Relaxed structures: GeSb2Te4

In GeSb2Te4, every Te atom was replaced by S or Se. Each began in the structure of GeSb2Te4, and the atoms and the lattice relaxed within its symmetry.

GeSb2Se4 (R3m), relaxed in r2SCAN+rVV10:
{"group": "R3m", "cell": {"a": 3.985, "c": 39.584}, "sites": [["Ge", "3a", 0, 0, 0.4312], ["Sb", "3a", 0, 0, 0.002], ["Sb", "3a", 0, 0, 0.5728], ["Se", "3a", 0, 0, 0.1299], ["Se", "3a", 0, 0, 0.2883], ["Se", "3a", 0, 0, 0.7089], ["Se", "3a", 0, 0, 0.8669]]}
